Relaxed structures: InBi

A uniaxial stress strained InBi along [100]. Positive strain is tensile. Indices refer to the conventional cell of the ordered crystal (Immm). On the hexagonal axes of the simpler crystal in which In and Bi aren't told apart, [100] is of the type <11-20>. The atoms and the rest of the lattice relaxed, so that the only stress is the imposed one.

InBi (Immm), -1% uniaxial strain along [100], relaxed in PBEsol (VASP):
{"group": "Immm", "cell": {"a": 3.236, "b": 5.743, "c": 6.208}, "sites": [["Bi", "2d", 0, 0.5, 0], ["In", "2b", 0, 0.5, 0.5]]}

InBi (Immm), -0.5% uniaxial strain along [100], relaxed in PBEsol (VASP):
{"group": "Immm", "cell": {"a": 3.253, "b": 5.732, "c": 6.208}, "sites": [["Bi", "2d", 0, 0.5, 0], ["In", "2b", 0, 0.5, 0.5]]}

InBi (Immm), +0.5% uniaxial strain along [100], relaxed in PBEsol (VASP):
{"group": "Immm", "cell": {"a": 3.285, "b": 5.706, "c": 6.21}, "sites": [["Bi", "2d", 0, 0.5, 0], ["In", "2b", 0, 0.5, 0.5]]}

InBi (Immm), +1% uniaxial strain along [100], relaxed in PBEsol (VASP):
{"group": "Immm", "cell": {"a": 3.302, "b": 5.691, "c": 6.212}, "sites": [["Bi", "2d", 0, 0.5, 0], ["In", "2b", 0, 0.5, 0.5]]}

InBi (Immm), +1% uniaxial strain along [100], other dimensions held, relaxed in PBEsol (VASP):
{"group": "Immm", "cell": {"a": 3.302, "b": 5.719, "c": 6.209}, "sites": [["Bi", "2d", 0, 0.5, 0], ["In", "2b", 0, 0.5, 0.5]]}
